Relaxed structures: MgCN2

In MgCN2, one Mg atom in 16 was replaced by Pd or Hf. All runs used one cell of 64 atoms, in which the atoms and the lattice relaxed.

MgCN2 (R-3m), relaxed in MS0 (VASP):
{"group": "R-3m", "cell": {"a": 3.262, "c": 14.105}, "sites": [["C", "3b", 0, 0, 0.5], ["Mg", "3a", 0, 0, 0], ["N", "6c", 0, 0, 0.4132]]}

Pd substituting for Mg in MgCN2 (R-3m), 1 in 16, spin-polarized, relaxed in r2SCAN (VASP):
{"group": "R-3m", "cell": {"a": 13.043, "c": 14.152}, "sites": [["C", "3b", 0, 0, 0.5], ["C", "9d", 0, 0.5, 0.5], ["C", "18g", 0, 0.2498, 0.5], ["C", "18h", 0.0843, 0.1687, 0.1676], ["Mg", "9e", 0, 0.5, 0], ["Mg", "18f", 0, 0.2507, 0], ["Mg", "18h", 0.0834, 0.1668, 0.6661], ["N", "6c", 0, 0, 0.4134], ["N", "18h", 0.0007, 0.5003, 0.4134], ["N", "18h", 0.0825, 0.1651, 0.2541], ["N", "18h", 0.087, 0.1741, 0.081], ["N", "36i", 0.0011, 0.2503, 0.4134], ["Pd", "3a", 0, 0, 0]]}

Pd substituting for Mg in MgCN2 (R-3m), 1 in 16, spin-polarized, relaxed in PBEsol (Quantum ESPRESSO):
{"group": "R-3m", "cell": {"a": 13.046, "c": 14.183}, "sites": [["C", "3b", 0, 0, 0.5], ["C", "9d", 0, 0.5, 0.5], ["C", "18g", 0, 0.25, 0.5], ["C", "18h", 0.0839, 0.1679, 0.1673], ["Mg", "9e", 0, 0.5, 0], ["Mg", "18f", 0, 0.25, 0], ["Mg", "18h", 0.0835, 0.167, 0.6661], ["N", "6c", 0, 0, 0.4132], ["N", "18h", 0.0005, 0.5002, 0.4132], ["N", "18h", 0.0825, 0.165, 0.2541], ["N", "18h", 0.0861, 0.1721, 0.0805], ["N", "36i", 0.0008, 0.2504, 0.4132], ["Pd", "3a", 0, 0, 0]]}

Pd substituting for Mg in MgCN2 (R-3m), 1 in 16, spin-polarized, relaxed in MS0 (VASP):
{"group": "R-3m", "cell": {"a": 13.075, "c": 14.126}, "sites": [["C", "3b", 0, 0, 0.5], ["C", "9d", 0, 0.5, 0.5], ["C", "18g", 0, 0.2497, 0.5], ["C", "18h", 0.0844, 0.1689, 0.1674], ["Mg", "9e", 0, 0.5, 0], ["Mg", "18f", 0, 0.2509, 0], ["Mg", "18h", 0.0834, 0.1667, 0.6662], ["N", "6c", 0, 0, 0.4134], ["N", "18h", 0.0008, 0.5004, 0.4133], ["N", "18h", 0.0825, 0.165, 0.2539], ["N", "18h", 0.0874, 0.1747, 0.0808], ["N", "36i", 0.0012, 0.2503, 0.4133], ["Pd", "3a", 0, 0, 0]]}

Hf substituting for Mg in MgCN2 (R-3m), 1 in 16, relaxed in r2SCAN (VASP):
{"group": "R-3m", "cell": {"a": 12.986, "c": 14.257}, "sites": [["C", "3b", 0, 0, 0.5], ["C", "9d", 0, 0.5, 0.5], ["C", "18g", 0, 0.2516, 0.5], ["C", "18h", 0.0832, 0.1663, 0.1706], ["Hf", "3a", 0, 0, 0], ["Mg", "9e", 0, 0.5, 0], ["Mg", "18f", 0, 0.2514, 0], ["Mg", "18h", 0.0839, 0.1677, 0.6648], ["N", "6c", 0, 0, 0.4139], ["N", "18h", 0.0012, 0.5006, 0.5864], ["N", "18h", 0.0815, 0.163, 0.0839], ["N", "18h", 0.0838, 0.1675, 0.2566], ["N", "36i", 0.0006, 0.2516, 0.586]]}

Hf substituting for Mg in MgCN2 (R-3m), 1 in 16, relaxed in PBEsol (Quantum ESPRESSO):
{"group": "R-3m", "cell": {"a": 12.996, "c": 14.297}, "sites": [["C", "3b", 0, 0, 0.5], ["C", "9d", 0, 0.5, 0.5], ["C", "18g", 0, 0.2518, 0.5], ["C", "18h", 0.083, 0.1661, 0.1706], ["Hf", "3a", 0, 0, 0], ["Mg", "9e", 0, 0.5, 0], ["Mg", "18f", 0, 0.2513, 0], ["Mg", "18h", 0.0839, 0.1679, 0.6647], ["N", "6c", 0, 0, 0.4138], ["N", "18h", 0.0012, 0.5006, 0.5865], ["N", "18h", 0.0811, 0.1622, 0.0838], ["N", "18h", 0.0838, 0.1676, 0.2567], ["N", "36i", 0.0006, 0.2518, 0.5861]]}

Hf substituting for Mg in MgCN2 (R-3m), 1 in 16, relaxed in MS0 (VASP):
{"group": "R-3m", "cell": {"a": 13.017, "c": 14.231}, "sites": [["C", "3b", 0, 0, 0.5], ["C", "9d", 0, 0.5, 0.5], ["C", "18g", 0, 0.2516, 0.5], ["C", "18h", 0.0833, 0.1666, 0.1706], ["Hf", "3a", 0, 0, 0], ["Mg", "9e", 0, 0.5, 0], ["Mg", "18f", 0, 0.2512, 0], ["Mg", "18h", 0.0839, 0.1678, 0.6648], ["N", "6c", 0, 0, 0.4139], ["N", "18h", 0.0011, 0.5006, 0.5864], ["N", "18h", 0.0818, 0.1636, 0.0839], ["N", "18h", 0.0837, 0.1674, 0.2566], ["N", "36i", 0.0006, 0.2516, 0.5861]]}
